Relaxed structures: Mg3ZnS4

In Mg3ZnS4, a fraction x of the Mg atoms was replaced by Cd. Every composition used one cell of 8 atoms with 3 of these sites, and the atoms and the lattice relaxed.

Mg3ZnS4 (P-43m), relaxed in LDA (our DFT code):
{"group": "P-43m", "cell": {"a": 5.519}, "sites": [["Mg", "3c", 0, 0.5, 0.5], ["S", "4e", 0.2424, 0.2424, 0.2424], ["Zn", "1a", 0, 0, 0]]}

Mg3ZnS4 (P-43m), relaxed in r2SCAN+D3(BJ)-ATM (our DFT code):
{"group": "P-43m", "cell": {"a": 5.572}, "sites": [["Mg", "3c", 0, 0.5, 0.5], ["S", "4e", 0.2437, 0.2437, 0.2437], ["Zn", "1a", 0, 0, 0]]}

Mg2CdZnS4 (P-42m), relaxed in PBEsol (VASP):
{"group": "P-42m", "cell": {"a": 5.637, "c": 5.585}, "sites": [["Cd", "1d", 0.5, 0.5, 0], ["Mg", "2f", 0, 0.5, 0.5], ["S", "4n", 0.2367, 0.2367, 0.7515], ["Zn", "1a", 0, 0, 0]]}

Mg2CdZnS4 (P-42m), relaxed in LDA (our DFT code):
{"group": "P-42m", "cell": {"a": 5.574, "c": 5.524}, "sites": [["Cd", "1d", 0.5, 0.5, 0], ["Mg", "2f", 0, 0.5, 0.5], ["S", "4n", 0.2368, 0.2368, 0.7525], ["Zn", "1a", 0, 0, 0]]}

Mg2CdZnS4 (P-42m), relaxed in r2SCAN+D3(BJ)-ATM (our DFT code):
{"group": "P-42m", "cell": {"a": 5.642, "c": 5.588}, "sites": [["Cd", "1d", 0.5, 0.5, 0], ["Mg", "2f", 0, 0.5, 0.5], ["S", "4n", 0.2368, 0.2368, 0.7499], ["Zn", "1a", 0, 0, 0]]}

MgCd2ZnS4 (P-42m), relaxed in LDA (our DFT code):
{"group": "P-42m", "cell": {"a": 5.605, "c": 5.583}, "sites": [["Cd", "2f", 0, 0.5, 0.5], ["Mg", "1d", 0.5, 0.5, 0], ["S", "4n", 0.2418, 0.2418, 0.2315], ["Zn", "1a", 0, 0, 0]]}

Cd3ZnS4 (P-43m), relaxed in LDA (our DFT code):
{"group": "P-43m", "cell": {"a": 5.638}, "sites": [["Cd", "3c", 0, 0.5, 0.5], ["S", "4e", 0.2367, 0.2367, 0.2367], ["Zn", "1a", 0, 0, 0]]}
